Relaxed structures: Sr2TiNbO6

A uniaxial stress strained Sr2TiNbO6 along [110]. Positive strain is tensile. The atoms and the rest of the lattice relaxed, so that the only stress is the imposed one.

Sr2TiNbO6 (Fm-3m), +0.5% uniaxial strain along [110], relaxed in PBEsol (Quantum ESPRESSO):
{"group": "Immm", "cell": {"a": 5.584, "b": 5.624, "c": 7.908}, "sites": [["Nb", "2d", 0, 0.5, 0], ["O", "4j", 0, 0.5, 0.2518], ["O", "8n", 0.2483, 0.2517, 0.5], ["Sr", "4i", 0, 0, 0.2498], ["Ti", "2b", 0, 0.5, 0.5]]}

Sr2TiNbO6 (Fm-3m), +1% uniaxial strain along [110], relaxed in PBEsol (Quantum ESPRESSO):
{"group": "Immm", "cell": {"a": 5.574, "b": 5.652, "c": 7.902}, "sites": [["Nb", "2d", 0, 0.5, 0], ["O", "4j", 0, 0.5, 0.2518], ["O", "8n", 0.2484, 0.2517, 0.5], ["Sr", "4i", 0, 0, 0.2495], ["Ti", "2b", 0, 0.5, 0.5]]}

Sr2TiNbO6 (Fm-3m), +1.5% uniaxial strain along [110], relaxed in PBEsol (Quantum ESPRESSO):
{"group": "Immm", "cell": {"a": 5.563, "b": 5.68, "c": 7.896}, "sites": [["Nb", "2d", 0, 0.5, 0], ["O", "4j", 0, 0.5, 0.2519], ["O", "8n", 0.2484, 0.2516, 0.5], ["Sr", "4i", 0, 0, 0.2493], ["Ti", "2b", 0, 0.5, 0.5]]}

Sr2TiNbO6 (Fm-3m), +1.5% uniaxial strain along [110], other dimensions held, relaxed in PBEsol (Quantum ESPRESSO):
{"group": "Immm", "cell": {"a": 5.596, "b": 5.68, "c": 7.913}, "sites": [["Nb", "2d", 0, 0.5, 0], ["O", "4j", 0, 0.5, 0.2518], ["O", "8n", 0.2485, 0.2515, 0.5], ["Sr", "4i", 0, 0, 0.2495], ["Ti", "2b", 0, 0.5, 0.5]]}
